Relaxed structures: SnHgSeTe

The amount of As in strained SnHgSeTe was varied, by putting it in place of one Se atom (next to 1 Hg and 5 Sn) in cells of 32 and 16 atoms. In each cell the atoms and the lattice normal to the strained plane relaxed.

SnHgSeTe (Pm), under -1.6% of biaxial strain in the (100) plane ({100} on the underlying tetragonal axes), relaxed in rVV10:
{"group": "Pm", "cell": {"a": 4.419, "b": 4.261, "c": 12.33, "beta": 90.61}, "sites": [["Hg", "1a", 0.7707, 0, 0.3759], ["Hg", "1b", 0.2489, 0.5, 0.1374], ["Se", "1a", 0.7286, 0, 0.6239], ["Se", "1b", 0.2569, 0.5, 0.3821], ["Sn", "1a", 0.7418, 0, 0.8617], ["Sn", "1b", 0.2677, 0.5, 0.6101], ["Te", "1a", 0.7479, 0, 0.1315], ["Te", "1b", 0.2375, 0.5, 0.8772]]}

As substituting for Se (next to 1 Hg and 5 Sn) in SnHgSeTe (Pm), under -1.6% of biaxial strain in the (100) plane ({100} on the underlying tetragonal axes), 12.5% As, relaxed in rVV10:
32
Lattice="0 -0.0344 8.8643 -8.5212 -0.0172 4.4322 0 -12.3124 -4.4036" pbc="T T T"
Te -4.293 -10.709 -1.298
Se 0 -4.612 -1.223
Hg 0 -7.721 -0.991
Te 0 -10.758 -0.887
Te -2.118 -1.516 1.044
Hg -6.374 -10.645 1.136
Hg -2.12 -10.624 1.125
Se -2.207 -7.609 1.066
Se -6.282 -7.603 1.251
Sn -2.102 -4.815 1.27
Te -4.228 -10.726 3.134
Se -4.249 -4.624 3.224
As 0 -4.82 3.27
Sn 0 -1.843 3.302
Sn -4.26 -1.74 3.277
Hg -4.26 -7.713 3.441
Hg 0 -7.578 3.478
Te 0 -10.494 3.568
Se -6.315 -7.626 5.499
Te -6.404 -1.533 5.476
Te -2.131 -1.533 5.464
Hg -2.147 -10.662 5.568
Hg -6.402 -10.641 5.557
Sn -2.107 -4.824 5.57
Se -2.239 -7.621 5.683
Sn -6.419 -4.832 5.702
Se -4.272 -4.641 7.656
Sn -4.261 -1.757 7.71
Sn 0 -1.813 7.708
Hg -4.261 -7.73 7.874
Te -6.39 -1.551 9.897
Sn -6.414 -4.841 10.003

As substituting for Se (next to 1 Hg and 5 Sn) in SnHgSeTe (Pm), under -1.6% of biaxial strain in the (100) plane ({100} on the underlying tetragonal axes), 25% As, relaxed in rVV10:
16
Lattice="4.2606 0.003 -4.3655 4.2606 -0.003 4.3655 4.2606 -12.3297 -0.0143" pbc="T T T"
Se 6.391 -7.571 -3.283
Sn 6.39 -4.792 -3.284
Te 8.521 -10.723 -1.103
Hg 8.521 -7.719 -1.104
Hg 4.261 -7.613 -1.102
As 4.261 -4.743 -1.094
Se 8.521 -4.616 -1.092
Sn 4.261 -1.893 -1.093
Hg 6.392 -10.645 1.08
Hg 10.651 -10.645 1.08
Se 6.391 -7.574 1.082
Sn 6.392 -4.795 1.081
Te 2.13 -1.498 1.091
Te 6.391 -1.498 1.091
Te 8.521 -10.618 3.263
Sn 4.261 -1.693 3.273
